Relaxed structures: Ti2GaC

In Ti2GaC, one C atom in 8 was replaced by B or N. All runs used one cell of 32 atoms, in which the atoms and the lattice relaxed.

Ti2GaC (P63/mmc), relaxed in vdW-DF3-opt1 (Quantum ESPRESSO):
{"group": "P6_3/mmc", "cell": {"a": 3.054, "c": 13.265}, "sites": [["C", "2a", 0, 0, 0], ["Ga", "2d", "1/3", "2/3", 0.75], ["Ti", "4f", "1/3", "2/3", 0.0858]]}

Ti2GaC (P63/mmc), relaxed in r2SCAN+D3(BJ)-ATM (our DFT code):
{"group": "P6_3/mmc", "cell": {"a": 3.058, "c": 13.306}, "sites": [["C", "2a", 0, 0, 0], ["Ga", "2d", "1/3", "2/3", 0.75], ["Ti", "4f", "1/3", "2/3", 0.0858]]}

B substituting for C in Ti2GaC (P63/mmc), 1 in 8, relaxed in r2SCAN (our DFT code):
{"group": "P-3m1", "cell": {"a": 6.157, "c": 13.388}, "sites": [["B", "1a", 0, 0, 0], ["C", "1b", 0, 0, 0.5], ["C", "3e", 0, 0.5, 0], ["C", "3f", 0, 0.5, 0.5], ["Ga", "2d", "1/3", "2/3", 0.7481], ["Ga", "6i", 0.1686, 0.3372, 0.2505], ["Ti", "2d", "1/3", "2/3", 0.0849], ["Ti", "2d", "1/3", "2/3", 0.4153], ["Ti", "6i", 0.1665, 0.3331, 0.5854], ["Ti", "6i", 0.1697, 0.3394, 0.9129]]}

B substituting for C in Ti2GaC (P63/mmc), 1 in 8, relaxed in PBEsol (our DFT code):
{"group": "P-3m1", "cell": {"a": 6.109, "c": 13.325}, "sites": [["B", "1a", 0, 0, 0], ["C", "1b", 0, 0, 0.5], ["C", "3e", 0, 0.5, 0], ["C", "3f", 0, 0.5, 0.5], ["Ga", "2d", "1/3", "2/3", 0.7481], ["Ga", "6i", 0.1682, 0.3363, 0.2504], ["Ti", "2d", "1/3", "2/3", 0.0848], ["Ti", "2d", "1/3", "2/3", 0.4153], ["Ti", "6i", 0.1665, 0.3331, 0.5852], ["Ti", "6i", 0.17, 0.3401, 0.9129]]}

B substituting for C in Ti2GaC (P63/mmc), 1 in 8, relaxed in vdW-DF3-opt1 (Quantum ESPRESSO):
{"group": "P-3m1", "cell": {"a": 6.129, "c": 13.294}, "sites": [["B", "1a", 0, 0, 0], ["C", "1b", 0, 0, 0.5], ["C", "3e", 0, 0.5, 0], ["C", "3f", 0, 0.5, 0.5], ["Ga", "2d", "1/3", "2/3", 0.7481], ["Ga", "6i", 0.1682, 0.3364, 0.2504], ["Ti", "2d", "1/3", "2/3", 0.0853], ["Ti", "2d", "1/3", "2/3", 0.4148], ["Ti", "6i", 0.1665, 0.333, 0.5857], ["Ti", "6i", 0.1698, 0.3397, 0.9125]]}

B substituting for C in Ti2GaC (P63/mmc), 1 in 8, relaxed in r2SCAN+D3(BJ)-ATM (our DFT code):
{"group": "P-3m1", "cell": {"a": 6.136, "c": 13.335}, "sites": [["B", "1a", 0, 0, 0], ["C", "1b", 0, 0, 0.5], ["C", "3e", 0, 0.5, 0], ["C", "3f", 0, 0.5, 0.5], ["Ga", "2d", "1/3", "2/3", 0.7481], ["Ga", "6i", 0.1686, 0.3371, 0.2505], ["Ti", "2d", "1/3", "2/3", 0.0852], ["Ti", "2d", "1/3", "2/3", 0.4149], ["Ti", "6i", 0.1665, 0.3331, 0.5857], ["Ti", "6i", 0.1697, 0.3393, 0.9125]]}

B substituting for C in Ti2GaC (P63/mmc), 1 in 8, relaxed in HSE06 (our DFT code):
{"group": "P-3m1", "cell": {"a": 6.125, "c": 13.417}, "sites": [["B", "1a", 0, 0, 0], ["C", "1b", 0, 0, 0.5], ["C", "3e", 0, 0.5, 0], ["C", "3f", 0, 0.5, 0.5], ["Ga", "2d", "1/3", "2/3", 0.7481], ["Ga", "6i", 0.1682, 0.3363, 0.2505], ["Ti", "2d", "1/3", "2/3", 0.0842], ["Ti", "2d", "1/3", "2/3", 0.416], ["Ti", "6i", 0.1665, 0.3331, 0.5844], ["Ti", "6i", 0.1698, 0.3396, 0.9139]]}

N substituting for C in Ti2GaC (P63/mmc), 1 in 8, relaxed in r2SCAN (our DFT code):
{"group": "P-3m1", "cell": {"a": 6.125, "c": 13.315}, "sites": [["C", "1b", 0, 0, 0.5], ["C", "3e", 0, 0.5, 0], ["C", "3f", 0, 0.5, 0.5], ["Ga", "2d", "1/3", "2/3", 0.751], ["Ga", "6i", 0.1655, 0.3309, 0.2497], ["N", "1a", 0, 0, 0], ["Ti", "2d", "1/3", "2/3", 0.0862], ["Ti", "2d", "1/3", "2/3", 0.4139], ["Ti", "6i", 0.1659, 0.3317, 0.9151], ["Ti", "6i", 0.1667, 0.3335, 0.5857]]}

N substituting for C in Ti2GaC (P63/mmc), 1 in 8, relaxed in PBEsol (our DFT code):
{"group": "P-3m1", "cell": {"a": 6.079, "c": 13.251}, "sites": [["C", "1b", 0, 0, 0.5], ["C", "3e", 0, 0.5, 0], ["C", "3f", 0, 0.5, 0.5], ["Ga", "2d", "1/3", "2/3", 0.751], ["Ga", "6i", 0.1657, 0.3314, 0.2498], ["N", "1a", 0, 0, 0], ["Ti", "2d", "1/3", "2/3", 0.0861], ["Ti", "2d", "1/3", "2/3", 0.4141], ["Ti", "6i", 0.1657, 0.3314, 0.9153], ["Ti", "6i", 0.1667, 0.3335, 0.5856]]}

N substituting for C in Ti2GaC (P63/mmc), 1 in 8, relaxed in vdW-DF3-opt1 (Quantum ESPRESSO):
{"group": "P-3m1", "cell": {"a": 6.098, "c": 13.224}, "sites": [["C", "1b", 0, 0, 0.5], ["C", "3e", 0, 0.5, 0], ["C", "3f", 0, 0.5, 0.5], ["Ga", "2d", "1/3", "2/3", 0.751], ["Ga", "6i", 0.1657, 0.3313, 0.2498], ["N", "1a", 0, 0, 0], ["Ti", "2d", "1/3", "2/3", 0.0866], ["Ti", "2d", "1/3", "2/3", 0.4136], ["Ti", "6i", 0.1657, 0.3315, 0.9148], ["Ti", "6i", 0.1667, 0.3335, 0.586]]}

N substituting for C in Ti2GaC (P63/mmc), 1 in 8, relaxed in r2SCAN+D3(BJ)-ATM (our DFT code):
{"group": "P-3m1", "cell": {"a": 6.104, "c": 13.265}, "sites": [["C", "1b", 0, 0, 0.5], ["C", "3e", 0, 0.5, 0], ["C", "3f", 0, 0.5, 0.5], ["Ga", "2d", "1/3", "2/3", 0.751], ["Ga", "6i", 0.1655, 0.3309, 0.2497], ["N", "1a", 0, 0, 0], ["Ti", "2d", "1/3", "2/3", 0.0866], ["Ti", "2d", "1/3", "2/3", 0.4136], ["Ti", "6i", 0.1658, 0.3317, 0.9147], ["Ti", "6i", 0.1667, 0.3335, 0.586]]}

N substituting for C in Ti2GaC (P63/mmc), 1 in 8, relaxed in HSE06 (our DFT code):
{"group": "P-3m1", "cell": {"a": 6.093, "c": 13.333}, "sites": [["C", "1b", 0, 0, 0.5], ["C", "3e", 0, 0.5, 0], ["C", "3f", 0, 0.5, 0.5], ["Ga", "2d", "1/3", "2/3", 0.7509], ["Ga", "6i", 0.1657, 0.3315, 0.2497], ["N", "1a", 0, 0, 0], ["Ti", "2d", "1/3", "2/3", 0.0853], ["Ti", "2d", "1/3", "2/3", 0.4148], ["Ti", "6i", 0.1659, 0.3318, 0.9159], ["Ti", "6i", 0.1667, 0.3335, 0.5849]]}
